Crystal record: In2PAs (Ima2)

In2PAs was modelled from In2PAs (R3m; itself made from InP by substitution) by rearranging the P and As atoms into a pattern of space group Ima2.

PBEsol: plane-wave DFT (VASP), gave the structure
MACE-MPA-0: machine-learned potential, relaxed for itself

Computing times, on virtual CPUs of a shared server
Method | k-points | One run
PBEsol (VASP) | 4×4×4 | 2.5 min on 6 CPUs
MACE-MPA-0 | n/a | under 1 s on 1 CPU
One run is the wall time to compute the 16-atom cell from scratch, at fixed geometry with those k-points, plus any analysis of its bands, orbitals and charges, which differs between methods.

The formation energy's elemental references include orthorhombic P.

The crystal is orthorhombic (Ima2). Its primitive cell in fractional coordinates:
a, b, c = 8.461, 8.462, 8.462 Å; α, β, γ = 89.99°, 120°, 120°
P 0.2493 0.375 0.6237
P 0.2486 0.8739 0.6232
P 0.7493 0.375 0.6237
P 0.2501 0.3754 0.1247
As 0.7486 0.874 0.6232
As 0.2493 0.8742 0.1244
As 0.7501 0.3754 0.1247
As 0.7493 0.8742 0.1244
In 0.0036 0.0064 0.0008
In 0.9987 0.4948 0.9942
In 0.495 0.9978 0.9922
In 0.4903 0.4948 0.9942
In 0.0083 0.0045 0.5038
In 0.0033 0.5013 0.5053
In 0.4999 0.0045 0.5038
In 0.4953 0.4933 0.4973

Property | Method and value
Band gap (eV) | PBEsol gives 0.03
Formation energy (eV/atom) | PBEsol gives −0.192, MACE-MPA-0 gives −0.236
Volume per atom (Å³) | PBEsol gives 26.78, MACE-MPA-0 gives 28.09
Bulk modulus (GPa) | MACE-MPA-0 gives 61

The PBEsol gap is so narrow that the bands may be crossed or inverted.

A sample of this composition has been made, with a cell that fits F-43m (quoted by Kekelidze et al., 2022).

At 0 K, MACE-MPA-0 finds no imaginary vibration at the zone centre.